Relaxed structures: InGa3As3Sb

In InGa3As3Sb, one As atom in 12 (next to 3 Ga and 1 In) was replaced by C, S or Te. All runs used one cell of 32 atoms, in which the atoms and the lattice relaxed.

InGa3As3Sb (Pm), relaxed in r2SCAN (our DFT code):
{"group": "Pm", "cell": {"a": 6.863, "b": 4.151, "c": 7.22, "beta": 90.21}, "sites": [["As", "1a", 0.132, 0, 0.8372], ["As", "1a", 0.6348, 0, 0.1536], ["As", "1b", 0.1057, 0.5, 0.33], ["Ga", "1a", 0.492, 0, 0.848], ["Ga", "1a", 0.9959, 0, 0.1617], ["Ga", "1b", 0.0196, 0.5, 0.6695], ["In", "1b", 0.49, 0.5, 0.3211], ["Sb", "1b", 0.634, 0.5, 0.6789]]}

InGa3As3Sb (Pm), relaxed in PBEsol (our DFT code):
{"group": "Pm", "cell": {"a": 6.839, "b": 4.139, "c": 7.197, "beta": 90.2}, "sites": [["As", "1a", 0.1315, 0, 0.8371], ["As", "1a", 0.6349, 0, 0.1539], ["As", "1b", 0.1056, 0.5, 0.33], ["Ga", "1a", 0.4917, 0, 0.8478], ["Ga", "1a", 0.9963, 0, 0.1617], ["Ga", "1b", 0.02, 0.5, 0.6694], ["In", "1b", 0.49, 0.5, 0.3213], ["Sb", "1b", 0.6341, 0.5, 0.6789]]}

InGa3As3Sb (Pm), relaxed in BEEF-vdW (VASP):
{"group": "Pm", "cell": {"a": 7.002, "b": 4.231, "c": 7.356, "beta": 90.22}, "sites": [["As", "1a", 0.1324, 0, 0.8368], ["As", "1a", 0.6345, 0, 0.1542], ["As", "1b", 0.1063, 0.5, 0.3297], ["Ga", "1a", 0.4926, 0, 0.8482], ["Ga", "1a", 0.9958, 0, 0.1613], ["Ga", "1b", 0.0186, 0.5, 0.6691], ["In", "1b", 0.4903, 0.5, 0.3216], ["Sb", "1b", 0.6336, 0.5, 0.6792]]}

InGa3As3Sb (Pm), relaxed in r2SCAN+SOC (our DFT code):
{"group": "Pm", "cell": {"a": 6.862, "b": 4.156, "c": 7.209, "beta": 90.17}, "sites": [["As", "1a", 0.132, 0, 0.8372], ["As", "1a", 0.6348, 0, 0.1537], ["As", "1b", 0.1057, 0.5, 0.33], ["Ga", "1a", 0.4921, 0, 0.8473], ["Ga", "1a", 0.9959, 0, 0.1622], ["Ga", "1b", 0.0196, 0.5, 0.67], ["In", "1b", 0.49, 0.5, 0.3205], ["Sb", "1b", 0.6339, 0.5, 0.679]]}

InGa3As3Sb (Pm), relaxed in HSE06 (our DFT code):
{"group": "Pm", "cell": {"a": 6.858, "b": 4.167, "c": 7.198, "beta": 90.14}, "sites": [["As", "1a", 0.1322, 0, 0.8369], ["As", "1a", 0.6337, 0, 0.1549], ["As", "1b", 0.1068, 0.5, 0.33], ["Ga", "1a", 0.4943, 0, 0.8458], ["Ga", "1a", 0.9947, 0, 0.1625], ["Ga", "1b", 0.0178, 0.5, 0.6705], ["In", "1b", 0.4917, 0.5, 0.3204], ["Sb", "1b", 0.6328, 0.5, 0.679]]}

C substituting for As (next to 3 Ga and 1 In) in InGa3As3Sb (Pm), 1 in 12, relaxed in r2SCAN (our DFT code):
32
Lattice="-6.824 0 -7.0497 6.8494 0 -7.0735 6.8367 -8.1583 -0.0119" pbc="T T T"
As 4.464 -4.124 -13.02
Ga 6.962 -7.82 -12.779
In 3.293 -6.119 -11.875
In 3.362 -2.075 -11.88
As 0.735 -1.984 -11.801
Ga 7.084 -6.119 -9.817
Sb 4.448 -6.119 -9.384
Ga 0.195 -2.073 -9.355
Sb -2.447 -2.052 -9.308
Sb 4.39 -2.027 -9.32
As 7.749 -8.106 -8.295
As 7.749 -4.132 -8.295
Ga 3.372 -8.135 -8.159
Ga 3.372 -4.103 -8.159
Ga 10.203 -8.134 -8.129
As 0.92 -4.136 -8.13
As 11.288 -8.114 -5.971
Ga 6.771 -4.067 -5.969
Ga -0.065 -0.012 -5.957
As 4.297 -8.1 -5.943
As 4.297 -4.137 -5.943
Ga 0.112 -4.418 -5.706
In 2.969 -6.119 -4.807
As 7.526 -6.119 -4.766
In 3.349 -2.005 -4.818
C 0.728 -6.119 -4.735
As 0.722 -2.095 -4.739
Sb 4.318 -6.119 -2.357
Ga 6.967 -6.119 -2.351
Ga 0.183 -2.007 -2.294
As 7.744 -8.101 -1.08
Ga 3.354 -4.104 -1.056

C substituting for As (next to 3 Ga and 1 In) in InGa3As3Sb (Pm), 1 in 12, relaxed in PBEsol (our DFT code):
32
Lattice="-6.7947 0 -7.0452 6.8215 0 -7.0704 6.8081 -8.1323 -0.0126" pbc="T T T"
As 4.455 -4.111 -13.012
Ga 6.947 -7.791 -12.766
In 3.279 -6.099 -11.868
In 3.344 -2.07 -11.876
As 0.723 -1.974 -11.797
Ga 7.069 -6.099 -9.822
Sb 4.438 -6.099 -9.383
Ga 0.205 -2.067 -9.353
Sb -2.436 -2.05 -9.309
Sb 4.372 -2.016 -9.321
As 7.706 -8.071 -8.295
As 7.706 -4.128 -8.295
Ga 3.354 -8.11 -8.155
Ga 3.354 -4.089 -8.155
Ga 10.155 -8.104 -8.118
As 0.907 -4.122 -8.115
As 11.25 -8.088 -5.967
Ga 6.748 -4.052 -5.969
Ga -0.06 -0.014 -5.957
As 4.277 -8.073 -5.938
As 4.277 -4.126 -5.938
Ga 0.126 -4.407 -5.695
In 2.958 -6.099 -4.807
As 7.488 -6.099 -4.763
In 3.33 -1.996 -4.818
C 0.732 -6.099 -4.731
As 0.71 -2.092 -4.739
Sb 4.302 -6.099 -2.364
Ga 6.946 -6.099 -2.35
Ga 0.191 -1.999 -2.295
As 7.702 -8.077 -1.07
Ga 3.333 -4.095 -1.048

C substituting for As (next to 3 Ga and 1 In) in InGa3As3Sb (Pm), 1 in 12, relaxed in BEEF-vdW (VASP):
32
Lattice="-6.9742 0 -7.2195 7.002 0 -7.2457 6.9881 -8.2994 -0.0131" pbc="T T T"
As 4.565 -4.198 -13.338
Ga 7.128 -7.951 -13.082
In 3.363 -6.225 -12.164
In 3.438 -2.111 -12.17
As 0.758 -2.016 -12.083
Ga 7.248 -6.225 -10.071
Sb 4.553 -6.225 -9.626
Ga 0.204 -2.107 -9.585
Sb 4.491 -2.059 -9.556
Sb -2.497 -2.091 -9.543
As 7.92 -8.241 -8.493
As 7.92 -4.208 -8.493
Ga 3.441 -8.274 -8.355
Ga 3.441 -4.175 -8.355
Ga 10.422 -8.273 -8.314
As 0.941 -4.209 -8.32
As 11.54 -8.251 -6.118
As 4.386 -8.238 -6.095
As 4.386 -4.211 -6.095
Ga 6.92 -4.136 -6.111
Ga -0.068 -0.013 -6.097
Ga 0.126 -4.498 -5.837
In 3.033 -6.225 -4.923
As 7.693 -6.225 -4.878
As 0.744 -2.134 -4.851
In 3.424 -2.039 -4.938
C 0.755 -6.225 -4.849
Sb 4.412 -6.225 -2.42
Ga 7.118 -6.225 -2.41
Ga 0.19 -2.043 -2.353
As 7.915 -8.24 -1.1
Ga 3.42 -4.176 -1.068

C substituting for As (next to 3 Ga and 1 In) in InGa3As3Sb (Pm), 1 in 12, relaxed in r2SCAN+SOC (our DFT code):
32
Lattice="-6.8073 0 -7.0827 6.8406 0 -7.1143 6.824 -8.1301 -0.0158" pbc="T T T"
As 4.46 -4.11 -13.097
Ga 6.952 -7.795 -12.848
In 3.299 -6.098 -11.933
In 3.367 -2.068 -11.944
As 0.742 -1.979 -11.859
Ga 7.076 -6.098 -9.88
Sb 4.445 -6.098 -9.441
Ga 0.199 -2.066 -9.409
Sb -2.439 -2.047 -9.367
Sb 4.385 -2.018 -9.383
As 7.74 -8.076 -8.337
As 7.74 -4.119 -8.337
Ga 3.372 -8.109 -8.193
Ga 10.192 -8.104 -8.166
As 0.923 -4.122 -8.168
Ga 3.372 -4.086 -8.193
As 4.29 -8.072 -5.984
As 11.267 -8.085 -6.014
As 4.29 -4.123 -5.984
Ga 6.76 -4.053 -6.004
Ga -0.064 -0.012 -5.988
Ga 0.111 -4.4 -5.734
C 0.73 -6.098 -4.759
In 2.971 -6.098 -4.834
As 7.516 -6.098 -4.791
As 0.725 -2.086 -4.761
In 3.35 -1.997 -4.846
Sb 4.309 -6.098 -2.38
Ga 6.952 -6.098 -2.372
Ga 0.183 -1.999 -2.31
As 7.73 -8.073 -1.085
Ga 3.351 -4.091 -1.052

S substituting for As (next to 3 Ga and 1 In) in InGa3As3Sb (Pm), 1 in 12, relaxed in r2SCAN (our DFT code):
32
Lattice="-6.8012 0 -7.2443 6.8293 0 -7.2713 6.8153 -8.3215 -0.0135" pbc="T T T"
As 4.376 -4.176 -13.399
Ga 0.024 -0.03 -13.39
In 3.363 -6.241 -12.187
In 3.378 -2.097 -12.188
As 0.738 -2.077 -12.116
Sb 4.357 -6.241 -9.603
Ga 7.005 -6.241 -9.609
Sb -2.482 -2.084 -9.574
Ga 0.163 -2.077 -9.64
Sb 4.334 -2.076 -9.588
As 0.912 -4.178 -8.455
Ga 3.38 -8.317 -8.392
Ga 3.38 -4.166 -8.392
As 7.731 -4.143 -8.423
As 0.915 -0.018 -8.41
Ga 3.379 -0.012 -8.35
As 11.178 -8.306 -6.155
As 4.299 -4.155 -6.16
Ga 6.782 -4.159 -6.097
Ga 0.01 -4.131 -6.132
As -2.516 -0.006 -6.147
Ga -0.034 -0.002 -6.084
S 0.723 -6.241 -4.916
In 3.354 -6.241 -4.936
As 7.524 -6.241 -4.883
As 0.724 -2.084 -4.858
In 3.364 -2.064 -4.93
Ga 6.931 -6.241 -2.431
Ga 0.149 -2.083 -2.382
Sb 4.27 -6.241 -2.325
As 7.713 -8.304 -1.211
Ga 3.365 -4.149 -1.092

S substituting for As (next to 3 Ga and 1 In) in InGa3As3Sb (Pm), 1 in 12, relaxed in PBEsol (our DFT code):
32
Lattice="-6.7774 0 -7.2184 6.8032 0 -7.2432 6.7903 -8.2978 -0.0124" pbc="T T T"
As 4.361 -4.166 -13.343
Ga 0.03 -0.025 -13.331
In 3.342 -6.223 -12.139
As 0.732 -2.077 -12.072
In 3.364 -2.093 -12.14
Sb 4.345 -6.223 -9.57
Ga 6.988 -6.223 -9.595
Ga 0.167 -2.075 -9.605
Sb 4.319 -2.069 -9.551
Sb -2.471 -2.08 -9.539
Ga 3.366 -8.292 -8.365
As 0.905 -4.17 -8.423
Ga 3.366 -4.155 -8.365
As 7.697 -4.133 -8.398
As 0.907 -0.016 -8.385
Ga 3.364 -0.013 -8.316
As 11.138 -8.28 -6.125
Ga 0.017 -4.124 -6.1
As 4.278 -4.142 -6.136
Ga 6.753 -4.15 -6.079
As -2.512 -0.007 -6.123
Ga -0.037 0.001 -6.066
S 0.718 -6.223 -4.881
In 3.337 -6.223 -4.913
As 7.49 -6.223 -4.865
In 3.351 -2.056 -4.909
As 0.719 -2.072 -4.841
Ga 6.905 -6.223 -2.422
Ga 0.154 -2.073 -2.374
Sb 4.253 -6.223 -2.312
As 7.682 -8.277 -1.204
Ga 3.351 -4.135 -1.085

S substituting for As (next to 3 Ga and 1 In) in InGa3As3Sb (Pm), 1 in 12, relaxed in BEEF-vdW (VASP):
32
Lattice="-6.9479 0 -7.3881 6.9753 0 -7.4143 6.9616 -8.528 -0.0131" pbc="T T T"
As 4.459 -4.279 -13.656
Ga 0.019 -0.03 -13.642
In 3.44 -6.396 -12.433
As 0.763 -2.135 -12.358
In 3.461 -2.145 -12.426
Sb 4.427 -6.396 -9.793
Ga 7.124 -6.396 -9.8
Sb -2.544 -2.135 -9.759
Ga 0.153 -2.134 -9.838
Sb 4.418 -2.129 -9.772
Ga 3.459 -8.526 -8.556
As 0.934 -4.285 -8.626
Ga 3.459 -4.266 -8.556
As 7.901 -4.247 -8.611
As 0.94 -0.017 -8.598
Ga 3.463 -0.011 -8.519
As 11.407 -8.513 -6.268
As 4.387 -4.259 -6.276
As -2.575 -0.005 -6.263
Ga 6.928 -8.523 -6.22
Ga 6.928 -4.269 -6.22
Ga 0.005 -4.234 -6.241
S 0.745 -6.396 -4.995
In 3.435 -6.396 -5.027
As 7.693 -6.396 -4.98
As 0.749 -2.129 -4.957
In 3.448 -2.119 -5.025
Ga 7.075 -6.396 -2.478
Sb 4.362 -6.396 -2.362
Ga 0.139 -2.13 -2.437
As 7.882 -8.507 -1.238
Ga 3.45 -4.253 -1.118

S substituting for As (next to 3 Ga and 1 In) in InGa3As3Sb (Pm), 1 in 12, relaxed in r2SCAN+SOC (our DFT code):
32
Lattice="-6.8001 0 -7.244 6.8283 0 -7.2711 6.8142 -8.319 -0.0135" pbc="T T T"
As 4.376 -4.175 -13.399
Ga 0.024 -0.029 -13.388
In 3.363 -6.239 -12.188
In 3.378 -2.096 -12.188
As 0.739 -2.076 -12.113
Sb 4.356 -6.239 -9.605
Ga 7.004 -6.239 -9.607
Sb -2.482 -2.084 -9.576
Ga 0.162 -2.077 -9.638
Sb 4.333 -2.076 -9.589
As 0.911 -4.177 -8.454
Ga 3.379 -8.314 -8.393
Ga 3.379 -4.164 -8.393
As 7.729 -4.141 -8.421
As 0.915 -0.018 -8.408
Ga 3.379 -0.012 -8.351
As 11.176 -8.304 -6.155
As 4.299 -4.154 -6.161
Ga 6.781 -4.157 -6.095
Ga 0.01 -4.13 -6.13
As -2.516 -0.006 -6.148
Ga -0.033 -0.002 -6.081
S 0.723 -6.239 -4.916
In 3.353 -6.239 -4.938
As 7.525 -6.239 -4.881
As 0.725 -2.083 -4.856
In 3.364 -2.064 -4.931
Ga 6.929 -6.239 -2.429
Ga 0.148 -2.083 -2.381
Sb 4.268 -6.239 -2.328
As 7.711 -8.302 -1.21
Ga 3.365 -4.147 -1.093

S substituting for As (next to 3 Ga and 1 In) in InGa3As3Sb (Pm), 1 in 12, relaxed in HSE06 (our DFT code):
32
Lattice="-6.8105 0 -7.2511 6.8272 0 -7.2673 6.8189 -8.3732 -0.0081" pbc="T T T"
As 4.356 -4.201 -13.391
Ga 0.018 -0.028 -13.372
In 3.355 -6.28 -12.191
In 3.373 -2.107 -12.187
As 0.735 -2.091 -12.116
Sb 4.347 -6.28 -9.611
Ga 6.998 -6.28 -9.62
Sb -2.493 -2.095 -9.582
Ga 0.155 -2.093 -9.647
Sb 4.326 -2.091 -9.59
As 0.901 -4.205 -8.463
Ga 3.377 -8.367 -8.395
Ga 3.377 -4.193 -8.395
As 7.722 -4.173 -8.436
As 0.904 -0.013 -8.428
Ga 3.377 -0.012 -8.357
Ga 6.787 -8.37 -6.084
As 11.167 -8.359 -6.14
Ga 0.009 -4.158 -6.113
As 4.29 -4.184 -6.149
Ga 6.787 -4.19 -6.084
As -2.529 -0.003 -6.141
S 0.727 -6.28 -4.891
In 3.355 -6.28 -4.931
As 7.53 -6.28 -4.876
As 0.726 -2.095 -4.857
In 3.365 -2.08 -4.928
Ga 6.934 -6.28 -2.426
Ga 0.147 -2.094 -2.388
Sb 4.273 -6.28 -2.325
As 7.712 -8.355 -1.212
Ga 3.369 -4.174 -1.098

Te substituting for As (next to 3 Ga and 1 In) in InGa3As3Sb (Pm), 1 in 12, relaxed in r2SCAN (our DFT code):
32
Lattice="-6.8414 0 -7.2975 6.8672 0 -7.3224 6.8543 -8.383 -0.0124" pbc="T T T"
Ga -0.058 -0.2 -13.577
As 4.346 -4.176 -13.518
In 3.41 -6.287 -12.28
In 3.385 -2.088 -12.273
As 0.739 -2.12 -12.209
Ga 0.146 -2.081 -9.735
Sb 4.343 -2.099 -9.661
Sb 4.322 -6.287 -9.639
Sb -2.511 -2.092 -9.649
Ga 6.971 -6.287 -9.502
As 0.91 -4.169 -8.536
As 7.764 -4.159 -8.468
As 0.909 -0.033 -8.455
Ga 3.384 -4.181 -8.429
Ga -3.471 -0.01 -8.417
Ga 3.38 -0.015 -8.436
Ga -0.07 -3.992 -6.267
As 4.379 -4.16 -6.217
As -2.475 -0.032 -6.204
As 4.333 -0.016 -6.208
Ga 6.864 -8.38 -6.131
Ga 6.864 -4.195 -6.131
In 3.6 -6.287 -4.961
In 3.372 -2.103 -4.963
Te 0.722 -6.287 -4.911
As 7.588 -6.287 -4.909
As 0.726 -2.071 -4.899
Ga 7.01 -6.287 -2.423
Ga 0.134 -2.111 -2.425
Sb 4.347 -6.287 -2.298
As 0.897 -0.022 -1.226
Ga 3.367 -4.176 -1.126

Te substituting for As (next to 3 Ga and 1 In) in InGa3As3Sb (Pm), 1 in 12, relaxed in PBEsol (our DFT code):
32
Lattice="-6.822 0 -7.2671 6.8468 0 -7.291 6.8344 -8.3827 -0.012" pbc="T T T"
As 4.328 -4.176 -13.453
Ga -0.056 -0.191 -13.511
In 3.403 -6.287 -12.23
As 0.741 -2.12 -12.155
In 3.382 -2.088 -12.219
Ga 0.142 -2.081 -9.698
Sb 4.304 -6.287 -9.598
Sb -2.505 -2.091 -9.603
Sb 4.329 -2.1 -9.615
Ga 6.942 -6.287 -9.469
As 0.904 -4.171 -8.511
Ga 3.373 -4.182 -8.394
As 7.738 -4.159 -8.443
Ga -3.461 -0.01 -8.382
As 0.904 -0.032 -8.432
Ga 3.371 -0.016 -8.401
As 4.365 -4.159 -6.185
Ga -0.069 -4 -6.232
As -2.469 -0.032 -6.173
As 4.315 -0.015 -6.174
Ga 6.847 -8.379 -6.102
Ga 6.847 -4.195 -6.102
Te 0.723 -6.287 -4.887
In 3.594 -6.287 -4.938
As 7.568 -6.287 -4.888
As 0.729 -2.071 -4.876
In 3.369 -2.104 -4.94
Ga 6.984 -6.287 -2.418
Ga 0.129 -2.11 -2.419
Sb 4.332 -6.287 -2.282
As 0.892 -0.021 -1.232
Ga 3.359 -4.176 -1.122

Te substituting for As (next to 3 Ga and 1 In) in InGa3As3Sb (Pm), 1 in 12, relaxed in BEEF-vdW (VASP):
32
Lattice="-6.9915 0 -7.4389 7.017 0 -7.4634 7.0042 -8.586 -0.0123" pbc="T T T"
As 4.433 -4.276 -13.775
Ga -0.062 -0.198 -13.83
In 3.495 -6.439 -12.52
In 3.469 -2.137 -12.509
As 0.764 -2.172 -12.445
Ga 0.134 -2.134 -9.927
Sb 4.407 -6.439 -9.824
Sb 4.429 -2.152 -9.843
Sb -2.575 -2.141 -9.831
Ga 7.106 -6.439 -9.687
As 0.932 -4.271 -8.709
Ga 3.465 -4.284 -8.592
As 7.935 -4.262 -8.643
Ga -3.54 -0.009 -8.579
As 0.931 -0.031 -8.631
Ga 3.461 -0.015 -8.604
Ga -0.074 -4.095 -6.379
As 4.471 -4.263 -6.329
As -2.533 -0.03 -6.317
As 4.42 -0.017 -6.324
Ga 7.016 -8.582 -6.244
Ga 7.016 -4.297 -6.244
In 3.685 -6.439 -5.056
In 3.456 -2.156 -5.058
Te 0.745 -6.439 -5.001
As 7.765 -6.439 -5.005
As 0.751 -2.121 -4.994
Ga 7.147 -6.439 -2.475
Ga 0.121 -2.159 -2.476
Sb 4.435 -6.439 -2.34
As 0.919 -0.022 -1.258
Ga 3.448 -4.278 -1.152

Te substituting for As (next to 3 Ga and 1 In) in InGa3As3Sb (Pm), 1 in 12, relaxed in r2SCAN+SOC (our DFT code):
32
Lattice="-6.84 0 -7.2971 6.8661 0 -7.3223 6.8531 -8.3812 -0.0126" pbc="T T T"
Ga -0.057 -0.201 -13.576
As 4.345 -4.175 -13.517
In 3.411 -6.286 -12.28
In 3.385 -2.088 -12.273
As 0.74 -2.12 -12.208
Ga 0.146 -2.08 -9.734
Sb 4.342 -2.099 -9.662
Sb 4.322 -6.286 -9.64
Sb -2.511 -2.092 -9.649
Ga 6.97 -6.286 -9.499
As 0.91 -4.168 -8.536
As 7.763 -4.157 -8.466
As 0.91 -0.033 -8.454
Ga 3.383 -4.18 -8.43
Ga -3.47 -0.011 -8.417
Ga 3.38 -0.015 -8.436
Ga -0.07 -3.99 -6.267
As 4.379 -4.159 -6.217
As -2.475 -0.032 -6.204
As 4.332 -0.016 -6.207
Ga 6.864 -8.378 -6.13
Ga 6.864 -4.194 -6.13
In 3.599 -6.286 -4.961
In 3.372 -2.103 -4.964
Te 0.722 -6.286 -4.91
As 7.587 -6.286 -4.909
As 0.727 -2.071 -4.898
Ga 7.009 -6.286 -2.423
Ga 0.133 -2.111 -2.425
Sb 4.346 -6.286 -2.299
As 0.896 -0.023 -1.226
Ga 3.367 -4.175 -1.126

Te substituting for As (next to 3 Ga and 1 In) in InGa3As3Sb (Pm), 1 in 12, relaxed in HSE06 (our DFT code):
32
Lattice="-6.8539 0 -7.2998 6.8678 0 -7.3135 6.8609 -8.4281 -0.0068" pbc="T T T"
Ga -0.068 -0.194 -13.556
As 4.328 -4.199 -13.497
In 3.401 -6.321 -12.273
In 3.377 -2.099 -12.265
As 0.734 -2.133 -12.199
Sb -2.521 -2.104 -9.653
Ga 0.14 -2.095 -9.728
Sb 4.34 -2.11 -9.66
Sb 4.317 -6.321 -9.642
Ga 6.968 -6.321 -9.49
As 0.904 -4.193 -8.539
As 7.767 -4.18 -8.47
As 0.906 -0.034 -8.463
Ga 3.384 -4.204 -8.431
Ga -3.477 -0.01 -8.424
Ga 3.383 -0.015 -8.436
As 4.368 -4.184 -6.202
Ga -0.075 -4.021 -6.249
As -2.493 -0.03 -6.195
As 4.321 -0.015 -6.19
Ga 6.866 -8.425 -6.116
Ga 6.866 -4.217 -6.116
In 3.594 -6.321 -4.955
In 3.371 -2.115 -4.958
Te 0.723 -6.321 -4.9
As 7.595 -6.321 -4.902
As 0.727 -2.081 -4.892
Ga 7.018 -6.321 -2.416
Ga 0.133 -2.119 -2.421
Sb 4.35 -6.321 -2.302
As 0.897 -0.021 -1.233
Ga 3.376 -4.199 -1.129
